Relaxed structures: Ta6CN5

Hydrostatic pressure was applied to Ta6CN5. The atoms and the lattice relaxed at each pressure.

Ta6CN5 (P2/m), unstable to distortion according to a learned potential, relaxed in PBEsol (Quantum ESPRESSO):
{"group": "P2/m", "cell": {"a": 5.365, "b": 3.113, "c": 7.584, "beta": 90.18}, "sites": [["C", "1d", 0.5, 0, 0], ["N", "1b", 0, 0.5, 0], ["N", "2m", 0.165, 0, 0.6688], ["N", "2n", 0.3328, 0.5, 0.3358], ["Ta", "1f", 0, 0.5, 0.5], ["Ta", "1g", 0.5, 0, 0.5], ["Ta", "2m", 0.1772, 0, 0.1661], ["Ta", "2n", 0.3433, 0.5, 0.8362]]}

Ta6CN5 (P2/m), at 1.5 GPa, relaxed in PBEsol (Quantum ESPRESSO):
{"group": "P2/m", "cell": {"a": 5.36, "b": 3.11, "c": 7.568, "beta": 90.21}, "sites": [["C", "1d", 0.5, 0, 0], ["N", "1b", 0, 0.5, 0], ["N", "2m", 0.1647, 0, 0.6686], ["N", "2n", 0.3322, 0.5, 0.3357], ["Ta", "1f", 0, 0.5, 0.5], ["Ta", "1g", 0.5, 0, 0.5], ["Ta", "2m", 0.1771, 0, 0.1657], ["Ta", "2n", 0.343, 0.5, 0.8358]]}

Ta6CN5 (P2/m), at 3 GPa, relaxed in PBEsol (Quantum ESPRESSO):
{"group": "P2/m", "cell": {"a": 5.349, "b": 3.106, "c": 7.561, "beta": 90.21}, "sites": [["C", "1d", 0.5, 0, 0], ["N", "1b", 0, 0.5, 0], ["N", "2m", 0.1649, 0, 0.6686], ["N", "2n", 0.3326, 0.5, 0.3357], ["Ta", "1f", 0, 0.5, 0.5], ["Ta", "1g", 0.5, 0, 0.5], ["Ta", "2m", 0.1768, 0, 0.1659], ["Ta", "2n", 0.3427, 0.5, 0.836]]}

Ta6CN5 (P2/m), at 6 GPa, relaxed in PBEsol (Quantum ESPRESSO):
{"group": "P2/m", "cell": {"a": 5.334, "b": 3.098, "c": 7.538, "beta": 90.22}, "sites": [["C", "1d", 0.5, 0, 0], ["N", "1b", 0, 0.5, 0], ["N", "2m", 0.1649, 0, 0.6685], ["N", "2n", 0.3326, 0.5, 0.3355], ["Ta", "1f", 0, 0.5, 0.5], ["Ta", "1g", 0.5, 0, 0.5], ["Ta", "2m", 0.1764, 0, 0.1658], ["Ta", "2n", 0.3422, 0.5, 0.8359]]}
